Relaxed structures: SnGe9Si2

One point defect at a time was put into SnGe9Si2: Sn vacancy; Ge-on-Sn antisite; F interstitial. The perfect cell has 48 atoms. Its lattice was held, and the atoms relaxed.

A neutral Sn vacancy in SnGe9Si2 (P-4m2), 48-atom cell, relaxed in r2SCAN:
{"group": "I-4m2", "cell": {"a": 8.07, "c": 34.234}, "sites": [["Ge", "4e", 0, 0, 0.1706], ["Ge", "4e", 0, 0, 0.3311], ["Ge", "4f", 0, 0.5, 0.1713], ["Ge", "4f", 0, 0.5, 0.67], ["Ge", "8h", 0.2491, 0.2509, 0.75], ["Ge", "8i", 0, 0.1924, 0.959], ["Ge", "8i", 0, 0.2518, 0.1297], ["Ge", "8i", 0, 0.2532, 0.6274], ["Ge", "8i", 0, 0.2597, 0.4515], ["Ge", "16j", 0.24, 0.2452, 0.9136], ["Si", "8i", 0, 0.2484, 0.2899], ["Si", "8i", 0, 0.2504, 0.79], ["Sn", "2b", 0, 0, 0.5], ["Sn", "4f", 0, 0.5, 0.5056]]}

A neutral Sn vacancy in SnGe9Si2 (P-4m2), 48-atom cell, relaxed in PBEsol:
{"group": "I-4m2", "cell": {"a": 8.068, "c": 34.171}, "sites": [["Ge", "4e", 0, 0, 0.1704], ["Ge", "4e", 0, 0, 0.3318], ["Ge", "4f", 0, 0.5, 0.1708], ["Ge", "4f", 0, 0.5, 0.6697], ["Ge", "8h", 0.2493, 0.2507, 0.75], ["Ge", "8i", 0, 0.1861, 0.9619], ["Ge", "8i", 0, 0.2511, 0.1289], ["Ge", "8i", 0, 0.2542, 0.6265], ["Ge", "8i", 0, 0.2611, 0.4519], ["Ge", "16j", 0.2372, 0.2445, 0.9149], ["Si", "8i", 0, 0.2481, 0.2902], ["Si", "8i", 0, 0.2504, 0.7901], ["Sn", "2b", 0, 0, 0.5], ["Sn", "4f", 0, 0.5, 0.5065]]}

A neutral Ge-on-Sn antisite in SnGe9Si2 (P-4m2), 48-atom cell, relaxed in r2SCAN:
{"group": "I-4m2", "cell": {"a": 8.07, "c": 34.234}, "sites": [["Ge", "2d", 0, 0.5, 0.75], ["Ge", "4e", 0, 0, 0.0794], ["Ge", "4e", 0, 0, 0.4207], ["Ge", "4f", 0, 0.5, 0.0805], ["Ge", "4f", 0, 0.5, 0.5792], ["Ge", "8g", 0.25, 0.25, 0], ["Ge", "8i", 0, 0.2467, 0.3783], ["Ge", "8i", 0, 0.25, 0.2025], ["Ge", "8i", 0, 0.2504, 0.8793], ["Ge", "8i", 0, 0.2605, 0.7054], ["Ge", "16j", 0.2474, 0.2523, 0.6627], ["Si", "8i", 0, 0.25, 0.5397], ["Si", "8i", 0, 0.2505, 0.0401], ["Sn", "2c", 0, 0.5, 0.25], ["Sn", "4e", 0, 0, 0.2497]]}

A neutral Ge-on-Sn antisite in SnGe9Si2 (P-4m2), 48-atom cell, relaxed in PBEsol:
{"group": "I-4m2", "cell": {"a": 8.068, "c": 34.171}, "sites": [["Ge", "2a", 0, 0, 0], ["Ge", "4e", 0, 0, 0.1709], ["Ge", "4e", 0, 0, 0.3304], ["Ge", "4f", 0, 0.5, 0.1708], ["Ge", "4f", 0, 0.5, 0.6709], ["Ge", "8h", 0.25, 0.25, 0.25], ["Ge", "8i", 0, 0.2394, 0.9554], ["Ge", "8i", 0, 0.2496, 0.1294], ["Ge", "8i", 0, 0.25, 0.4525], ["Ge", "8i", 0, 0.2534, 0.6284], ["Ge", "16j", 0.2472, 0.2478, 0.9126], ["Si", "8i", 0, 0.2494, 0.29], ["Si", "8i", 0, 0.25, 0.7896], ["Sn", "2b", 0, 0, 0.5], ["Sn", "4f", 0, 0.5, 0.0003]]}

A neutral F interstitial in SnGe9Si2 (P-4m2), 48-atom cell, relaxed in r2SCAN:
{"group": "I-4m2", "cell": {"a": 8.07, "c": 34.234}, "sites": [["F", "2c", 0, 0.5, 0.25], ["Ge", "2a", 0, 0, 0], ["Ge", "2b", 0, 0, 0.5], ["Ge", "4e", 0, 0, 0.1616], ["Ge", "4e", 0, 0, 0.3401], ["Ge", "4f", 0, 0.5, 0.0002], ["Ge", "4f", 0, 0.5, 0.1613], ["Ge", "4f", 0, 0.5, 0.6614], ["Ge", "8i", 0, 0.2469, 0.2991], ["Ge", "8i", 0, 0.2501, 0.1199], ["Ge", "8i", 0, 0.2505, 0.7974], ["Ge", "8i", 0, 0.251, 0.6195], ["Ge", "16j", 0.2489, 0.2498, 0.9214], ["Si", "8i", 0, 0.2498, 0.9608], ["Si", "8i", 0, 0.2499, 0.4604], ["Sn", "8h", 0.2465, 0.2535, 0.25]]}

A neutral F interstitial in SnGe9Si2 (P-4m2), 48-atom cell, relaxed in PBEsol:
{"group": "I-4m2", "cell": {"a": 8.068, "c": 34.171}, "sites": [["F", "2c", 0, 0.5, 0.25], ["Ge", "2a", 0, 0, 0], ["Ge", "2b", 0, 0, 0.5], ["Ge", "4e", 0, 0, 0.1616], ["Ge", "4e", 0, 0, 0.3401], ["Ge", "4f", 0, 0.5, 0.0002], ["Ge", "4f", 0, 0.5, 0.1612], ["Ge", "4f", 0, 0.5, 0.6613], ["Ge", "8i", 0, 0.2474, 0.299], ["Ge", "8i", 0, 0.2501, 0.1198], ["Ge", "8i", 0, 0.2506, 0.7974], ["Ge", "8i", 0, 0.2509, 0.6194], ["Ge", "16j", 0.2489, 0.2498, 0.9215], ["Si", "8i", 0, 0.2499, 0.4605], ["Si", "8i", 0, 0.2499, 0.9609], ["Sn", "8h", 0.2466, 0.2534, 0.25]]}
